Relaxed structures: TaMoO4

Films of TaMoO4 with (100) faces were cut to different thicknesses. Each has the bulk's composition, and bare surfaces. Indices refer to the conventional cell of the ordered crystal (Cmmm). On the tetragonal axes of the simpler crystal in which Mo and Ta aren't told apart, (100) is of the type {110}. The in-plane lattice was held at the bulk's, and all atoms relaxed.

TaMoO4 (Cmmm), relaxed in r2SCAN:
{"group": "Cmmm", "cell": {"a": 6.944, "b": 6.98, "c": 2.822}, "sites": [["Mo", "2c", 0, 0.5, 0.5], ["O", "4h", 0.2112, 0, 0.5], ["O", "4i", 0, 0.2857, 0], ["Ta", "2a", 0, 0, 0]]}

The (100) surface of TaMoO4 (Cmmm), 3.5 Å film, relaxed in r2SCAN:
6
Lattice="6.9797 0 0 0 2.8221 0 0 0 15.9522" pbc="T T F"
O 3.49 1.411 6.667
O 1.39 0 7.976
Ta 3.49 0 7.976
O 5.589 0 7.976
Mo 0 1.411 7.976
O 3.49 1.411 9.285

The (100) surface of TaMoO4 (Cmmm), 3.5 Å film, relaxed in PBEsol:
6
Lattice="6.9714 0 0 0 2.7992 0 0 0 15.9522" pbc="T T F"
O 3.486 1.4 6.654
O 1.4 0 7.976
Ta 3.486 0 7.976
O 5.571 0 7.976
Mo 0 1.4 7.976
O 3.486 1.4 9.298

The (100) surface of TaMoO4 (Cmmm), 6.9 Å film, relaxed in r2SCAN:
12
Lattice="6.9797 0 0 0 2.8221 0 0 0 19.4239" pbc="T T F"
O 3.49 1.411 6.445
Ta 3.49 0 7.693
O 1.457 0 7.886
O 5.523 0 7.886
Mo 0 1.411 8.289
O 3.49 1.411 9.202
O 0 1.411 10.222
Mo 3.49 1.411 11.134
O 2.033 0 11.538
O 4.947 0 11.538
Ta 0 0 11.731
O 0 1.411 12.979

The (100) surface of TaMoO4 (Cmmm), 6.9 Å film, relaxed in PBEsol:
12
Lattice="6.9714 0 0 0 2.7992 0 0 0 19.4239" pbc="T T F"
O 3.486 1.4 6.408
Ta 3.486 0 7.69
O 1.442 0 7.898
O 5.529 0 7.898
Mo 0 1.4 8.298
O 3.486 1.4 9.219
O 0 1.4 10.205
Mo 3.486 1.4 11.126
O 2.043 0 11.526
O 4.928 0 11.526
Ta 0 0 11.734
O 0 1.4 13.016

The (100) surface of TaMoO4 (Cmmm), 10.4 Å film, relaxed in r2SCAN:
18
Lattice="6.9797 0 0 0 2.8221 0 0 0 22.8956" pbc="T T F"
O 3.49 1.411 6.619
O 1.459 0 7.815
O 5.521 0 7.815
Ta 3.49 0 7.87
Mo 0 1.411 8.078
O 3.49 1.411 9.341
O 0 1.411 9.963
Ta 0 0 11.448
O 1.988 0 11.448
O 4.992 0 11.448
Mo 3.49 1.411 11.448
O 0 1.411 12.932
O 3.49 1.411 13.555
Mo 0 1.411 14.818
Ta 3.49 0 15.025
O 1.459 0 15.081
O 5.521 0 15.081
O 3.49 1.411 16.277

The (100) surface of TaMoO4 (Cmmm), 10.4 Å film, relaxed in PBEsol:
18
Lattice="6.9714 0 0 0 2.7992 0 0 0 22.8956" pbc="T T F"
O 3.486 1.4 6.624
O 1.458 0 7.843
O 5.513 0 7.843
Ta 3.486 0 7.889
Mo 0 1.4 8.08
O 3.486 1.4 9.374
O 0 1.4 9.957
Ta 0 0 11.448
O 1.994 0 11.448
O 4.977 0 11.448
Mo 3.486 1.4 11.448
O 0 1.4 12.938
O 3.486 1.4 13.522
Mo 0 1.4 14.815
Ta 3.486 0 15.007
O 1.458 0 15.052
O 5.513 0 15.052
O 3.486 1.4 16.272

The (100) surface of TaMoO4 (Cmmm), 13.9 Å film, relaxed in r2SCAN:
24
Lattice="6.9797 0 0 0 2.8221 0 0 0 26.3674" pbc="T T F"
O 3.49 1.411 6.495
O 1.436 0 7.807
Ta 3.49 0 7.753
O 5.543 0 7.807
Mo 0 1.411 8.188
O 3.49 1.411 9.2
O 0 1.411 10.056
Mo 3.49 1.411 11.3
O 1.985 0 11.407
O 4.995 0 11.407
Ta 0 0 11.599
O 0 1.411 13.071
O 3.49 1.411 13.296
Ta 3.49 0 14.768
O 1.505 0 14.961
O 5.474 0 14.961
Mo 0 1.411 15.067
O 3.49 1.411 16.311
O 0 1.411 17.167
Mo 3.49 1.411 18.18
Ta 0 0 18.614
O 2.054 0 18.561
O 4.926 0 18.561
O 0 1.411 19.872

The (100) surface of TaMoO4 (Cmmm), 13.9 Å film, relaxed in PBEsol:
24
Lattice="6.9714 0 0 0 2.7992 0 0 0 26.3674" pbc="T T F"
O 3.486 1.4 6.512
O 1.437 0 7.834
Ta 3.486 0 7.783
O 5.534 0 7.834
Mo 0 1.4 8.18
O 3.486 1.4 9.243
O 0 1.4 10.045
Mo 3.486 1.4 11.321
O 1.992 0 11.394
O 4.98 0 11.394
Ta 0 0 11.583
O 0 1.4 13.065
O 3.486 1.4 13.302
Ta 3.486 0 14.784
O 1.494 0 14.974
O 5.477 0 14.974
Mo 0 1.4 15.047
O 3.486 1.4 16.322
O 0 1.4 17.124
Mo 3.486 1.4 18.187
O 2.049 0 18.533
O 4.923 0 18.533
Ta 0 0 18.585
O 0 1.4 19.856
